Relaxed structures: K2HfF6

In K2HfF6, a fraction x of the Hf atoms was replaced by Zr. Every composition used one cell of 18 atoms with 2 of these sites, and the atoms and the lattice relaxed.

K2HfF6 (C2/c), relaxed in PBEsol (GPAW):
{"group": "C2/c", "cell": {"a": 6.538, "b": 11.405, "c": 6.868, "beta": 90.43}, "sites": [["F", "8f", 0.0339, 0.0988, 0.9536], ["F", "8f", 0.1905, 0.1931, 0.2754], ["F", "8f", 0.2085, 0.4861, 0.2829], ["Hf", "4e", 0, 0.0476, 0.25], ["K", "8f", 0.0196, 0.3431, 0.0028]]}

K2ZrF6 (C2/c), relaxed in PBEsol (GPAW) (doubtful):
{"group": "C2/c", "cell": {"a": 6.518, "b": 11.385, "c": 6.913, "beta": 90.43}, "sites": [["F", "8f", 0.0382, 0.0992, 0.9548], ["F", "8f", 0.191, 0.1919, 0.2779], ["F", "8f", 0.2091, 0.4847, 0.2866], ["K", "8f", 0.0217, 0.3423, 0.0033], ["Zr", "4e", 0, 0.0465, 0.25]]}
